Relaxed structures: GeSi3

One point defect at a time was put into GeSi3: Ge vacancy (site 1 of 2); Ge vacancy (site 2 of 2); Li interstitial. The perfect cell has 72 atoms. Its lattice was held, and the atoms relaxed.

A neutral Ge vacancy (site 1 of 2) in GeSi3 (P31m), 72-atom cell, spin-polarized, relaxed in r2SCAN:
{"group": "R3m", "cell": {"a": 11.601, "c": 38.379}, "sites": [["Ge", "3a", 0, 0, 0.2389], ["Ge", "3a", 0, 0, 0.4057], ["Ge", "3a", 0, 0, 0.5724], ["Ge", "3a", 0, 0, 0.7387], ["Ge", "3a", 0, 0, 0.9057], ["Ge", "18c", 0, 0.3333, 0.3442], ["Ge", "18c", 0.0005, 0.3335, 0.8438], ["Si", "3a", 0, 0, 0.0132], ["Si", "3a", 0, 0, 0.1762], ["Si", "3a", 0, 0, 0.3427], ["Si", "3a", 0, 0, 0.5095], ["Si", "3a", 0, 0, 0.6758], ["Si", "3a", 0, 0, 0.8428], ["Si", "9b", 0.2154, 0.1077, 0.0929], ["Si", "9b", 0.2168, 0.1084, 0.9904], ["Si", "9b", 0.2191, 0.1095, 0.1545], ["Si", "9b", 0.2196, 0.1098, 0.8222], ["Si", "9b", 0.2197, 0.1098, 0.4891], ["Si", "9b", 0.2201, 0.1101, 0.3225], ["Si", "9b", 0.2202, 0.1101, 0.6557], ["Si", "9b", 0.2209, 0.4419, 0.2607], ["Si", "9b", 0.2211, 0.4421, 0.094], ["Si", "9b", 0.2211, 0.4423, 0.9274], ["Si", "9b", 0.2214, 0.4427, 0.4273], ["Si", "9b", 0.2217, 0.4433, 0.5945], ["Si", "18c", 0.0001, 0.333, 0.9071], ["Si", "18c", 0.0032, 0.3365, 0.7403]]}

A neutral Ge vacancy (site 1 of 2) in GeSi3 (P31m), 72-atom cell, spin-polarized, relaxed in PBEsol:
{"group": "R3m", "cell": {"a": 11.585, "c": 38.292}, "sites": [["Ge", "3a", 0, 0, 0.0943], ["Ge", "3a", 0, 0, 0.2614], ["Ge", "3a", 0, 0, 0.4276], ["Ge", "3a", 0, 0, 0.5944], ["Ge", "3a", 0, 0, 0.7609], ["Ge", "18c", 0.0001, 0.3332, 0.989], ["Ge", "18c", 0.0004, 0.3345, 0.4897], ["Si", "3a", 0, 0, 0.1573], ["Si", "3a", 0, 0, 0.3244], ["Si", "3a", 0, 0, 0.4905], ["Si", "3a", 0, 0, 0.6574], ["Si", "3a", 0, 0, 0.8237], ["Si", "3a", 0, 0, 0.9826], ["Si", "9b", 0.1022, 0.2044, 0.9084], ["Si", "9b", 0.1069, 0.2139, 0.009], ["Si", "9b", 0.1082, 0.5541, 0.0728], ["Si", "9b", 0.1085, 0.5542, 0.2394], ["Si", "9b", 0.1088, 0.5544, 0.4059], ["Si", "9b", 0.109, 0.2179, 0.8462], ["Si", "9b", 0.1094, 0.5547, 0.9062], ["Si", "9b", 0.1097, 0.2194, 0.178], ["Si", "9b", 0.1098, 0.2196, 0.511], ["Si", "9b", 0.1101, 0.2203, 0.6775], ["Si", "9b", 0.1102, 0.2204, 0.3444], ["Si", "9b", 0.1106, 0.5553, 0.7384], ["Si", "18c", 0.0006, 0.329, 0.9262], ["Si", "18c", 0.0009, 0.334, 0.7595]]}

A neutral Ge vacancy (site 2 of 2) in GeSi3 (P31m), 72-atom cell, relaxed in r2SCAN:
{"group": "R3", "cell": {"a": 11.601, "c": 38.379}, "sites": [["Ge", "3a", 0, 0, 0.1773], ["Ge", "3a", 0, 0, 0.3445], ["Ge", "3a", 0, 0, 0.5109], ["Ge", "3a", 0, 0, 0.6774], ["Ge", "3a", 0, 0, 0.8439], ["Ge", "9b", 0.0001, 0.6661, 0.5108], ["Ge", "9b", 0.0001, 0.3332, 0.4055], ["Ge", "9b", 0.0004, 0.3326, 0.906], ["Ge", "9b", 0.0037, 0.6672, 0.6773], ["Si", "3a", 0, 0, 0.0705], ["Si", "3a", 0, 0, 0.2402], ["Si", "3a", 0, 0, 0.4074], ["Si", "3a", 0, 0, 0.5737], ["Si", "3a", 0, 0, 0.7403], ["Si", "3a", 0, 0, 0.9067], ["Si", "9b", 0, 0.334, 0.5094], ["Si", "9b", 0, 0.3289, 0.0094], ["Si", "9b", 0.0002, 0.6675, 0.9074], ["Si", "9b", 0.0005, 0.6669, 0.0735], ["Si", "9b", 0.2086, 0.1029, 0.9905], ["Si", "9b", 0.2188, 0.1112, 0.0927], ["Si", "9b", 0.219, 0.4436, 0.3223], ["Si", "9b", 0.2194, 0.1114, 0.9286], ["Si", "9b", 0.2199, 0.4432, 0.156], ["Si", "9b", 0.22, 0.4433, 0.4889], ["Si", "9b", 0.2202, 0.4436, 0.9892], ["Si", "9b", 0.2205, 0.4444, 0.8218], ["Si", "9b", 0.2205, 0.1121, 0.2609], ["Si", "9b", 0.2209, 0.7754, 0.4272], ["Si", "9b", 0.221, 0.112, 0.594], ["Si", "9b", 0.221, 0.7757, 0.0942]]}

A neutral Ge vacancy (site 2 of 2) in GeSi3 (P31m), 72-atom cell, relaxed in PBEsol:
{"group": "R3", "cell": {"a": 11.585, "c": 38.292}, "sites": [["Ge", "3a", 0, 0, 0.1557], ["Ge", "3a", 0, 0, 0.3219], ["Ge", "3a", 0, 0, 0.4891], ["Ge", "3a", 0, 0, 0.8232], ["Ge", "3a", 0, 0, 0.9894], ["Ge", "9b", 0.0004, 0.3325, 0.5947], ["Ge", "9b", 0.0012, 0.6677, 0.4889], ["Ge", "9b", 0.0019, 0.3351, 0.4271], ["Ge", "9b", 0.002, 0.6744, 0.6564], ["Si", "3a", 0, 0, 0.0929], ["Si", "3a", 0, 0, 0.259], ["Si", "3a", 0, 0, 0.4263], ["Si", "3a", 0, 0, 0.6012], ["Si", "3a", 0, 0, 0.7605], ["Si", "3a", 0, 0, 0.9265], ["Si", "9b", 0.0002, 0.6684, 0.7589], ["Si", "9b", 0.0011, 0.3255, 0.6577], ["Si", "9b", 0.0012, 0.3334, 0.4904], ["Si", "9b", 0.0013, 0.6668, 0.26], ["Si", "9b", 0.0926, 0.1882, 0.6749], ["Si", "9b", 0.1052, 0.8909, 0.5742], ["Si", "9b", 0.1071, 0.8894, 0.7372], ["Si", "9b", 0.1084, 0.8879, 0.4055], ["Si", "9b", 0.1086, 0.2237, 0.0108], ["Si", "9b", 0.1088, 0.8872, 0.9064], ["Si", "9b", 0.109, 0.888, 0.0725], ["Si", "9b", 0.1093, 0.5529, 0.844], ["Si", "9b", 0.1093, 0.222, 0.5119], ["Si", "9b", 0.1094, 0.8874, 0.2392], ["Si", "9b", 0.1094, 0.553, 0.5114], ["Si", "9b", 0.1096, 0.5532, 0.0104]]}

A neutral Li interstitial in GeSi3 (P31m), 72-atom cell, relaxed in r2SCAN:
73
Lattice="-10.0471 5.8007 0 -10.0471 -5.8007 0 6.6981 0 12.7929" pbc="T T T"
Si -0.023 -0.04 0.337
Ge -6.641 -3.868 0.391
Ge -10.076 -1.884 0.391
Ge -3.352 -1.927 0.415
Si -13.4 -0.006 0.364
Si -6.696 0.003 0.363
Ge -10.04 1.934 0.415
Ge -3.355 1.933 0.415
Ge -6.696 3.862 0.415
Li -8.929 -3.864 1.587
Si -3.352 -1.928 2.828
Ge -13.399 -0.005 2.776
Ge -6.696 0.004 2.776
Ge -0.027 -0.048 2.797
Si -10.041 1.933 2.828
Si -3.354 1.933 2.828
Si -6.696 3.862 2.828
Si -6.651 -3.867 2.853
Si -10.071 -1.893 2.853
Si -11.182 -3.844 3.609
Si -14.525 -1.956 3.613
Si -7.824 -1.95 3.608
Si -17.832 -0.005 3.609
Si -11.157 0.03 3.626
Si -4.442 0.001 3.613
Si -14.489 1.954 3.626
Si -7.825 1.954 3.613
Si -11.195 3.812 3.628
Si -4.45 -3.887 5.992
Si -7.806 -1.918 5.981
Si -1.107 -1.917 5.993
Si -11.188 0.003 5.992
Si -4.49 -0.001 5.979
Si 2.208 0.002 5.98
Si -7.803 1.912 5.979
Si -1.102 1.913 5.98
Si -4.453 3.888 5.979
Si -6.699 -0.001 6.749
Ge -6.697 -3.868 6.811
Ge -10.049 -1.933 6.811
Ge -3.351 -1.93 6.816
Si -13.397 -0.002 6.763
Si 0 0 6.757
Ge -10.043 1.934 6.816
Ge -3.35 1.933 6.802
Ge -6.698 3.866 6.802
Si -6.697 -3.867 9.229
Si -10.047 -1.933 9.229
Si -3.35 -1.933 9.231
Ge -13.396 0 9.179
Ge -6.7 -0.004 9.164
Ge 0 0.001 9.176
Si -10.046 1.934 9.231
Si -3.345 1.934 9.218
Si -6.7 3.87 9.218
Si -4.474 -3.846 10.004
Si -7.826 -1.954 10.001
Si -1.129 -1.956 10.004
Si -11.141 0.003 10.004
Si -4.444 0.005 9.99
Si 2.257 0 10.002
Si -7.82 1.955 9.99
Si -1.129 1.954 10.002
Si -4.48 3.842 9.989
Si -4.461 -3.89 12.374
Si -7.804 -1.915 12.369
Si -1.102 -1.908 12.374
Si -11.185 -0.008 12.374
Si -4.51 0.037 12.353
Si 2.208 0.001 12.369
Si -7.76 1.914 12.353
Si -1.103 1.912 12.369
Si -4.471 3.857 12.355

A neutral Li interstitial in GeSi3 (P31m), 72-atom cell, relaxed in PBEsol:
73
Lattice="-10.0325 5.7923 0 -10.0325 -5.7923 0 6.6884 0 12.7639" pbc="T T T"
Si -0.025 -0.042 0.335
Ge -6.625 -3.862 0.39
Ge -10.065 -1.876 0.39
Ge -3.348 -1.922 0.415
Si -13.382 -0.008 0.361
Si -6.687 0.003 0.36
Ge -10.023 1.932 0.415
Ge -3.35 1.93 0.415
Ge -6.687 3.856 0.415
Li -8.916 -3.859 1.587
Si -6.637 -3.862 2.847
Si -10.058 -1.887 2.847
Si -3.349 -1.924 2.823
Ge -0.031 -0.054 2.791
Ge -13.38 -0.006 2.769
Ge -6.686 0.004 2.769
Si -10.024 1.93 2.823
Si -3.348 1.931 2.824
Si -6.686 3.858 2.824
Si -11.163 -3.839 3.597
Si -14.505 -1.954 3.605
Si -7.814 -1.949 3.596
Si -17.808 -0.002 3.597
Si -11.142 0.033 3.621
Si -4.435 0.002 3.605
Si -14.465 1.952 3.621
Si -7.813 1.952 3.605
Si -11.182 3.801 3.623
Si -4.443 -3.881 5.981
Si -7.795 -1.916 5.964
Si -1.105 -1.913 5.982
Si -11.172 0.004 5.981
Si -4.483 -0.001 5.966
Si 2.204 0.004 5.963
Si -7.792 1.909 5.966
Si -1.098 1.91 5.963
Si -4.446 3.883 5.966
Si -13.378 -0.002 6.747
Si -6.69 -0.002 6.729
Si 0.001 0.001 6.739
Ge -6.688 -3.862 6.796
Ge -10.034 -1.931 6.796
Ge -3.346 -1.927 6.803
Ge -10.028 1.931 6.803
Ge -3.343 1.931 6.785
Ge -6.689 3.862 6.785
Ge -6.691 -0.005 9.141
Si -6.688 -3.862 9.211
Si -10.033 -1.93 9.211
Si -3.344 -1.931 9.215
Ge -13.376 0.001 9.159
Ge 0 0.001 9.154
Si -10.033 1.931 9.215
Si -3.34 1.931 9.197
Si -6.69 3.866 9.197
Si -4.468 -3.84 9.984
Si -7.816 -1.952 9.977
Si -1.128 -1.953 9.984
Si -11.124 0.002 9.984
Si -4.437 0.005 9.963
Si 2.254 0 9.978
Si -7.809 1.952 9.963
Si -1.127 1.952 9.978
Si -4.474 3.836 9.964
Si -4.453 -3.884 12.35
Si -7.793 -1.913 12.34
Si -1.101 -1.907 12.349
Si -11.169 -0.006 12.35
Si -4.507 0.042 12.321
Si 2.203 0.002 12.34
Si -7.743 1.91 12.321
Si -1.1 1.908 12.34
Si -4.466 3.849 12.324
